Computed properties of Ba2Fe3O5 (Immm)

This crystal was derived from Ba2Cu3O5 (Immm) by replacing Cu by Fe.

Method
VASP relaxed the cell in r2SCAN, with PBE PAW potentials (O, Fe, Ba_sv_GW), a 520 eV cutoff, Gaussian smearing of 0.1 eV. A copy was also relaxed with PBEsol (VASP) and the machine-learned potential SevenNet-0.

Computing times, on virtual CPUs of a shared Intel Xeon server
Method | k-points | One run
r2SCAN (VASP) | 8×8×8 | not given
PBEsol (VASP) | 8×8×8 | not given
SevenNet-0 | n/a | under 1 s on 1 CPU
PBEsol+DMFT (w2dynamics) | 10×10×10 | 11 min on 16 CPUs
One run is the wall time to compute the 10-atom cell from scratch, at fixed geometry with those k-points, plus any analysis of its bands, orbitals and charges, which differs between methods. DMFT's k-points and times are for primitive cells, which can have fewer atoms, and one run covers its bands and all the iterations of its loop.

r2SCAN tends to overstate a metal's moments. r2SCAN often misses the gap of magnetic compounds like this one. The density of states is a broadened average over interpolated bands, and can be 20% or more from the value at the Fermi level itself. The spins were started parallel, and another order may lie lower.

Structure
{"space_group": "Immm (No. 71)", "abc_angstrom": [3.669, 4.134, 18.667], "angles": [90, 90, 90], "sites": [["O", "2d", 0, 0.5, 0], ["O", "4i", 0, 0, 0.1088], ["O", "4j", 0, 0.5, 0.2302], ["Fe", "2a", 0, 0, 0], ["Fe", "4i", 0, 0, 0.215], ["Ba", "4i", 0, 0, 0.3935]]}

Properties
Property | Method and value
Formation energy (eV/atom) | r2SCAN gives −1.949, PBEsol gives −1.701
Spin moment per atom (μB) | r2SCAN gives 1.20, PBEsol gives 1.07
Volume per atom (Å³) | r2SCAN gives 14.16, PBEsol gives 13.46, SevenNet-0 gives 15.13
Bulk modulus (GPa) | SevenNet-0 gives 94
Density of states at E_F (states/eV per atom) | r2SCAN gives 0.42, PBEsol gives 0.58

It has no band gap in r2SCAN, and the states at the Fermi level are mainly Fe d. Dynamical mean-field theory (PBEsol+DMFT in w2dynamics; U = 7.2 eV and J = 0.82 eV on Fe d; a static U of 8 eV on O p) describes the paramagnet at 600 K. Such results depend on U and J, and a gap is typically 0.6 eV off. The paramagnet is an insulator, whose states are 82% Fe d just below the gap and 75% just above. It has a gap of about 1.6 eV and unscreened d moments of up to 3.9 μB.

Stability
At 0 K, SevenNet-0 finds no imaginary vibration in a supercell of 40 atoms.